Relaxed structures: Li2InGaSe4

In Li2InGaSe4, one Ga atom in 5 was replaced by Si or Pb. All runs used one cell of 40 atoms, in which the atoms and the lattice relaxed.

Li2InGaSe4 (I-4), relaxed in r2SCAN+rVV10:
{"group": "I-4", "cell": {"a": 5.892, "c": 11.245}, "sites": [["Ga", "2c", 0, 0.5, 0.25], ["In", "2b", 0, 0, 0.5], ["Li", "2a", 0, 0, 0], ["Li", "2d", 0, 0.5, 0.75], ["Se", "8g", 0.2344, 0.7459, 0.1308]]}

Li2InGaSe4 (I-4), relaxed in LC-ωPBE:
{"group": "I-4", "cell": {"a": 5.866, "c": 11.118}, "sites": [["Ga", "2c", 0, 0.5, 0.25], ["In", "2b", 0, 0, 0.5], ["Li", "2a", 0, 0, 0], ["Li", "2d", 0, 0.5, 0.75], ["Se", "8g", 0.2351, 0.7409, 0.1304]]}

Si substituting for Ga in Li2InGaSe4 (I-4), 1 in 5, relaxed in r2SCAN:
{"group": "I-4", "cell": {"a": 13.26, "c": 11.371}, "sites": [["Ga", "8g", 0.0976, 0.6999, 0.4997], ["In", "2d", 0, 0.5, 0.75], ["In", "8g", 0.104, 0.1998, 0.2517], ["Li", "2b", 0, 0, 0.5], ["Li", "2c", 0, 0.5, 0.25], ["Li", "8g", 0.0989, 0.2011, 0.7521], ["Li", "8g", 0.1013, 0.6994, 0.9973], ["Se", "8g", 0.043, 0.3523, 0.3796], ["Se", "8g", 0.0462, 0.8416, 0.6191], ["Se", "8g", 0.048, 0.8644, 0.1138], ["Se", "8g", 0.058, 0.3496, 0.8814], ["Se", "8g", 0.2396, 0.7532, 0.381], ["Si", "2a", 0, 0, 0]]}

Si substituting for Ga in Li2InGaSe4 (I-4), 1 in 5, relaxed in PBEsol:
{"group": "I-4", "cell": {"a": 13.174, "c": 11.311}, "sites": [["Ga", "8g", 0.0974, 0.7, 0.4996], ["In", "2d", 0, 0.5, 0.75], ["In", "8g", 0.1046, 0.1997, 0.2516], ["Li", "2b", 0, 0, 0.5], ["Li", "2c", 0, 0.5, 0.25], ["Li", "8g", 0.099, 0.2009, 0.7531], ["Li", "8g", 0.1012, 0.6997, 0.9977], ["Se", "8g", 0.0439, 0.3532, 0.3793], ["Se", "8g", 0.0448, 0.8424, 0.6193], ["Se", "8g", 0.0486, 0.8633, 0.1141], ["Se", "8g", 0.0573, 0.3486, 0.8819], ["Se", "8g", 0.2401, 0.7548, 0.3811], ["Si", "2a", 0, 0, 0]]}

Si substituting for Ga in Li2InGaSe4 (I-4), 1 in 5, relaxed in r2SCAN+rVV10:
{"group": "I-4", "cell": {"a": 13.171, "c": 11.322}, "sites": [["Ga", "8g", 0.0975, 0.6998, 0.4998], ["In", "2d", 0, 0.5, 0.75], ["In", "8g", 0.1039, 0.2, 0.2519], ["Li", "2b", 0, 0, 0.5], ["Li", "2c", 0, 0.5, 0.25], ["Li", "8g", 0.0991, 0.2008, 0.7523], ["Li", "8g", 0.1012, 0.6999, 0.9973], ["Se", "8g", 0.0436, 0.3534, 0.3799], ["Se", "8g", 0.0453, 0.8421, 0.6192], ["Se", "8g", 0.0488, 0.8637, 0.1141], ["Se", "8g", 0.0576, 0.3486, 0.8814], ["Se", "8g", 0.2399, 0.754, 0.381], ["Si", "2a", 0, 0, 0]]}

Si substituting for Ga in Li2InGaSe4 (I-4), 1 in 5, relaxed in HSE06:
{"group": "I-4", "cell": {"a": 13.258, "c": 11.415}, "sites": [["Ga", "8g", 0.0979, 0.6999, 0.4998], ["In", "2d", 0, 0.5, 0.75], ["In", "8g", 0.1041, 0.1998, 0.2514], ["Li", "2b", 0, 0, 0.5], ["Li", "2c", 0, 0.5, 0.25], ["Li", "8g", 0.0987, 0.2011, 0.7521], ["Li", "8g", 0.1012, 0.699, 0.9972], ["Se", "8g", 0.0433, 0.3513, 0.3792], ["Se", "8g", 0.047, 0.864, 0.1137], ["Se", "8g", 0.0471, 0.8422, 0.6195], ["Se", "8g", 0.0574, 0.3501, 0.8812], ["Se", "8g", 0.2403, 0.7526, 0.3809], ["Si", "2a", 0, 0, 0]]}

Pb substituting for Ga in Li2InGaSe4 (I-4), 1 in 5, spin-polarized, relaxed in r2SCAN:
{"group": "I-4", "cell": {"a": 13.31, "c": 11.476}, "sites": [["Ga", "8g", 0.103, 0.6976, 0.5025], ["In", "2d", 0, 0.5, 0.75], ["In", "8g", 0.0988, 0.2082, 0.2592], ["Li", "2b", 0, 0, 0.5], ["Li", "2c", 0, 0.5, 0.25], ["Li", "8g", 0.0969, 0.6984, 0.9957], ["Li", "8g", 0.1009, 0.2029, 0.7369], ["Pb", "2a", 0, 0, 0], ["Se", "8g", 0.041, 0.3564, 0.39], ["Se", "8g", 0.0547, 0.8426, 0.6168], ["Se", "8g", 0.0583, 0.3474, 0.8747], ["Se", "8g", 0.0585, 0.8386, 0.1392], ["Se", "8g", 0.2441, 0.2547, 0.1168]]}

Pb substituting for Ga in Li2InGaSe4 (I-4), 1 in 5, spin-polarized, relaxed in PBEsol:
{"group": "I-4", "cell": {"a": 13.218, "c": 11.42}, "sites": [["Ga", "8g", 0.103, 0.6974, 0.5025], ["In", "2d", 0, 0.5, 0.75], ["In", "8g", 0.0981, 0.2084, 0.2594], ["Li", "2b", 0, 0, 0.5], ["Li", "2c", 0, 0.5, 0.25], ["Li", "8g", 0.0969, 0.6991, 0.9948], ["Li", "8g", 0.1004, 0.203, 0.736], ["Pb", "2a", 0, 0, 0], ["Se", "8g", 0.042, 0.3581, 0.3906], ["Se", "8g", 0.0541, 0.8435, 0.6164], ["Se", "8g", 0.0577, 0.346, 0.8743], ["Se", "8g", 0.0602, 0.8383, 0.1391], ["Se", "8g", 0.2447, 0.2543, 0.1174]]}

Pb substituting for Ga in Li2InGaSe4 (I-4), 1 in 5, spin-polarized, relaxed in r2SCAN+rVV10:
{"group": "I-4", "cell": {"a": 13.217, "c": 11.427}, "sites": [["Ga", "8g", 0.1031, 0.6976, 0.5025], ["In", "2d", 0, 0.5, 0.75], ["In", "8g", 0.0988, 0.2083, 0.2593], ["Li", "2b", 0, 0, 0.5], ["Li", "2c", 0, 0.5, 0.25], ["Li", "8g", 0.0967, 0.6986, 0.9953], ["Li", "8g", 0.1007, 0.2029, 0.7364], ["Pb", "2a", 0, 0, 0], ["Se", "8g", 0.0414, 0.3576, 0.3902], ["Se", "8g", 0.0539, 0.8432, 0.6167], ["Se", "8g", 0.058, 0.3462, 0.8744], ["Se", "8g", 0.0596, 0.8381, 0.1393], ["Se", "8g", 0.2449, 0.2541, 0.1167]]}

Pb substituting for Ga in Li2InGaSe4 (I-4), 1 in 5, spin-polarized, relaxed in HSE06:
{"group": "I-4", "cell": {"a": 13.311, "c": 11.487}, "sites": [["Ga", "8g", 0.1028, 0.6977, 0.5023], ["In", "2d", 0, 0.5, 0.75], ["In", "8g", 0.099, 0.2079, 0.2588], ["Li", "2b", 0, 0, 0.5], ["Li", "2c", 0, 0.5, 0.25], ["Li", "8g", 0.0972, 0.6983, 0.996], ["Li", "8g", 0.101, 0.2028, 0.7377], ["Pb", "2a", 0, 0, 0], ["Se", "8g", 0.0413, 0.356, 0.3893], ["Se", "8g", 0.0547, 0.8428, 0.6172], ["Se", "8g", 0.0579, 0.839, 0.1385], ["Se", "8g", 0.058, 0.3478, 0.8749], ["Se", "8g", 0.2442, 0.2548, 0.1173]]}

Pb substituting for Ga in Li2InGaSe4 (I-4), 1 in 5, spin-polarized, relaxed in LC-ωPBE:
{"group": "I-4", "cell": {"a": 13.163, "c": 11.292}, "sites": [["Ga", "8g", 0.1028, 0.6976, 0.5024], ["In", "2d", 0, 0.5, 0.75], ["In", "8g", 0.0992, 0.2081, 0.2591], ["Li", "2b", 0, 0, 0.5], ["Li", "2c", 0, 0.5, 0.25], ["Li", "8g", 0.0971, 0.6984, 0.9955], ["Li", "8g", 0.101, 0.2026, 0.7372], ["Pb", "2a", 0, 0, 0], ["Se", "8g", 0.0409, 0.3551, 0.3894], ["Se", "8g", 0.0559, 0.8423, 0.6172], ["Se", "8g", 0.0567, 0.8398, 0.1385], ["Se", "8g", 0.0587, 0.3487, 0.8744], ["Se", "8g", 0.2432, 0.2553, 0.1173]]}
